Computed properties of Sc6CuP2 (P-62m)

Sc6CuP2 was modelled from Sc6RuP2 (P-62m) by replacing Ru by Cu.

Our DFT code relaxed the cell in r2SCAN, with our DFT code's soft PAW datasets, plane waves to 500 eV, Gaussian smearing of 0.1 eV. That geometry also served for PBEsol+SOC (VASP). A copy was also relaxed with the hybrid HSE06 (our DFT code) and PBEsol (our DFT code).

Computing times, on virtual CPUs of a shared AMD EPYC server
Method | k-points | One run
r2SCAN (our DFT code) | 5×5×8 | 1.8 min on 1 CPU
r2SCAN (GPAW) | 5×5×8 | not given
PBEsol (our DFT code) | 5×5×8 | 64 s on 1 CPU
PBEsol+SOC (VASP) | 5×5×8 | not given
r2SCAN+D3(BJ)-ATM (our DFT code) | 5×5×8 | 66 s on 1 CPU
HSE06 (our DFT code) | 5×5×8 | 2 min on 8 CPUs
One run is the wall time to compute the 9-atom cell from scratch, at fixed geometry with those k-points, plus any analysis of its bands, orbitals and charges, which differs between methods.

r2SCAN tends to overstate a metal's moments. The formation energy's elemental references include orthorhombic P. HSE06 tends to make a metal's bands too wide and its moments too large, so a GGA is often nearer to measurement. The density of states is a broadened average over interpolated bands, and can be 20% or more from the value at the Fermi level itself. The spins were started parallel, and another order may lie lower.

The crystal is hexagonal (P-62m). Its primitive cell in extended XYZ format, in Å:
9
Lattice="7.2164 0 0 -3.6082 6.2496 0 0 0 3.8348" pbc="T T T"
P 3.608 2.083 1.917
P 0 4.166 1.917
Sc -2.114 3.662 0
Sc 4.228 0 0
Sc 1.494 2.588 0
Sc -0.914 1.584 1.917
Sc 1.829 0 1.917
Sc 2.694 4.666 1.917
Cu 0 0 0

At 0 K, PBEsol finds no imaginary vibration at the zone centre.

Property | r2SCAN | HSE06 | PBEsol | PBEsol+SOC
Formation energy (eV/atom) | −0.827 | −0.789 | −0.755 | n/a
Spin moment per atom (μB) | 0.61 | 0.62 | 0.10 | 0.00
Volume per atom (Å³) | 19.22 | 19.28 | 18.45 | n/a
Bulk modulus (GPa) | n/a | 88 | 90 | n/a
Density of states at E_F (states/eV per atom) | 0.61 | 0.44 | 1.37 | 1.72
Shear modulus (GPa) | n/a | 54 | 48 | n/a
Debye temperature from elasticity (K) | n/a | 466 | 438 | n/a
Highest phonon at Γ (cm⁻¹) | n/a | 283 | 283 | n/a

It has no band gap in r2SCAN, and the states at the Fermi level are mainly Sc d. It has none in HSE06 either.